Relaxed structures: TaMoN

In TaMoN, every Ta atom was replaced by V or W. Each began in the structure of TaMoN, and the atoms and the lattice relaxed within its symmetry.

TaMoN (P4/nmm), relaxed in SG4 (VASP):
{"group": "P4/nmm", "origin": 2, "cell": {"a": 3.067, "c": 7.75}, "sites": [["Mo", "2c", 0.25, 0.25, 0.403], ["N", "2c", 0.25, 0.25, 0.1246], ["Ta", "2c", 0.25, 0.25, 0.8361]]}

TaMoN (P4/nmm), relaxed in optB88-vdW (VASP):
{"group": "P4/nmm", "origin": 2, "cell": {"a": 3.095, "c": 7.846}, "sites": [["Mo", "2c", 0.25, 0.25, 0.4034], ["N", "2c", 0.25, 0.25, 0.1241], ["Ta", "2c", 0.25, 0.25, 0.8345]]}

VMoN (P4/nmm), relaxed in SG4 (VASP):
{"group": "P4/nmm", "origin": 2, "cell": {"a": 2.88, "c": 7.841}, "sites": [["Mo", "2c", 0.25, 0.25, 0.3834], ["N", "2c", 0.25, 0.25, 0.1234], ["V", "2c", 0.25, 0.25, 0.8603]]}

VMoN (P4/nmm), relaxed in optB88-vdW (VASP):
{"group": "P4/nmm", "origin": 2, "cell": {"a": 2.909, "c": 7.917}, "sites": [["Mo", "2c", 0.25, 0.25, 0.3843], ["N", "2c", 0.25, 0.25, 0.1232], ["V", "2c", 0.25, 0.25, 0.8578]]}

VMoN (P4/nmm), relaxed in r2SCAN+SOC (our DFT code):
{"group": "P4/nmm", "origin": 2, "cell": {"a": 2.901, "c": 7.851}, "sites": [["Mo", "2c", 0.25, 0.25, 0.3848], ["N", "2c", 0.25, 0.25, 0.1223], ["V", "2c", 0.25, 0.25, 0.8533]]}

VMoN (P4/nmm), relaxed in WC (SIESTA):
{"group": "P4/nmm", "origin": 2, "cell": {"a": 2.894, "c": 7.851}, "sites": [["Mo", "2c", 0.25, 0.25, 0.3851], ["N", "2c", 0.25, 0.25, 0.1233], ["V", "2c", 0.25, 0.25, 0.8593]]}

WMoN (P4/nmm), relaxed in r2SCAN (our DFT code):
{"group": "P4/nmm", "origin": 2, "cell": {"a": 3.032, "c": 7.794}, "sites": [["Mo", "2c", 0.25, 0.25, 0.392], ["N", "2c", 0.25, 0.25, 0.1183], ["W", "2c", 0.25, 0.25, 0.8338]]}

WMoN (P4/nmm), relaxed in PBEsol (our DFT code):
{"group": "P4/nmm", "origin": 2, "cell": {"a": 3.019, "c": 7.737}, "sites": [["Mo", "2c", 0.25, 0.25, 0.3919], ["N", "2c", 0.25, 0.25, 0.1195], ["W", "2c", 0.25, 0.25, 0.836]]}

WMoN (P4/nmm), relaxed in SG4 (VASP):
{"group": "P4/nmm", "origin": 2, "cell": {"a": 3.022, "c": 7.736}, "sites": [["Mo", "2c", 0.25, 0.25, 0.3919], ["N", "2c", 0.25, 0.25, 0.1194], ["W", "2c", 0.25, 0.25, 0.8361]]}

WMoN (P4/nmm), relaxed in optB88-vdW (VASP):
{"group": "P4/nmm", "origin": 2, "cell": {"a": 3.052, "c": 7.834}, "sites": [["Mo", "2c", 0.25, 0.25, 0.3924], ["N", "2c", 0.25, 0.25, 0.1191], ["W", "2c", 0.25, 0.25, 0.8345]]}

WMoN (P4/nmm), relaxed in r2SCAN+SOC (our DFT code):
{"group": "P4/nmm", "origin": 2, "cell": {"a": 3.031, "c": 7.8}, "sites": [["Mo", "2c", 0.25, 0.25, 0.392], ["N", "2c", 0.25, 0.25, 0.1181], ["W", "2c", 0.25, 0.25, 0.8337]]}

WMoN (P4/nmm), relaxed in WC (SIESTA):
{"group": "P4/nmm", "origin": 2, "cell": {"a": 3.034, "c": 7.764}, "sites": [["Mo", "2c", 0.25, 0.25, 0.3926], ["N", "2c", 0.25, 0.25, 0.1189], ["W", "2c", 0.25, 0.25, 0.8352]]}

VMoN (P4/nmm), held on the lattice of TaMoN, relaxed in r2SCAN (our DFT code):
{"group": "P4/nmm", "origin": 2, "cell": {"a": 3.077, "c": 7.816}, "sites": [["Mo", "2c", 0.25, 0.25, 0.3944], ["N", "2c", 0.25, 0.25, 0.1278], ["V", "2c", 0.25, 0.25, 0.8489]]}

VMoN (P4/nmm), held on the lattice of TaMoN, relaxed in PBEsol (our DFT code):
{"group": "P4/nmm", "origin": 2, "cell": {"a": 3.066, "c": 7.748}, "sites": [["Mo", "2c", 0.25, 0.25, 0.3904], ["N", "2c", 0.25, 0.25, 0.1308], ["V", "2c", 0.25, 0.25, 0.8739]]}

VMoN (P4/nmm), held on the lattice of TaMoN, relaxed in SG4 (VASP):
{"group": "P4/nmm", "origin": 2, "cell": {"a": 3.067, "c": 7.75}, "sites": [["Mo", "2c", 0.25, 0.25, 0.3904], ["N", "2c", 0.25, 0.25, 0.1311], ["V", "2c", 0.25, 0.25, 0.874]]}

VMoN (P4/nmm), held on the lattice of TaMoN, relaxed in optB88-vdW (VASP):
{"group": "P4/nmm", "origin": 2, "cell": {"a": 3.095, "c": 7.846}, "sites": [["Mo", "2c", 0.25, 0.25, 0.3943], ["N", "2c", 0.25, 0.25, 0.1282], ["V", "2c", 0.25, 0.25, 0.8555]]}

VMoN (P4/nmm), held on the lattice of TaMoN, relaxed in r2SCAN+SOC (our DFT code):
{"group": "P4/nmm", "origin": 2, "cell": {"a": 3.076, "c": 7.817}, "sites": [["Mo", "2c", 0.25, 0.25, 0.3941], ["N", "2c", 0.25, 0.25, 0.1277], ["V", "2c", 0.25, 0.25, 0.8489]]}

VMoN (P4/nmm), held on the lattice of TaMoN, relaxed in WC (SIESTA):
{"group": "P4/nmm", "origin": 2, "cell": {"a": 3.074, "c": 7.777}, "sites": [["Mo", "2c", 0.25, 0.25, 0.3922], ["N", "2c", 0.25, 0.25, 0.1302], ["V", "2c", 0.25, 0.25, 0.8716]]}
